Relaxed structures: LuTaO4

The crystal structure of LuTaO4 was changed from P-4m2 to C2/c or P2/c. The composition was held, and the atoms and the lattice relaxed within each structure's symmetry.

LuTaO4 (C2/c), relaxed in WC (SIESTA):
{"group": "C2/c", "cell": {"a": 6.901, "b": 10.769, "c": 5.019, "beta": 131.07}, "sites": [["Lu", "4e", 0, 0.3688, 0.25], ["O", "8f", 0.163, 0.2133, 0.6636], ["O", "8f", 0.2459, 0.0304, 0.219], ["Ta", "4e", 0, 0.1035, 0.75]]}

LuTaO4 (P2/c), relaxed in WC (SIESTA):
{"group": "P2/c", "cell": {"a": 5.055, "b": 5.35, "c": 5.23, "beta": 96.19}, "sites": [["Lu", "2e", 0, 0.2361, 0.75], ["O", "4g", 0.2495, 0.0735, 0.092], ["O", "4g", 0.263, 0.4406, 0.4889], ["Ta", "2f", 0.5, 0.2984, 0.25]]}
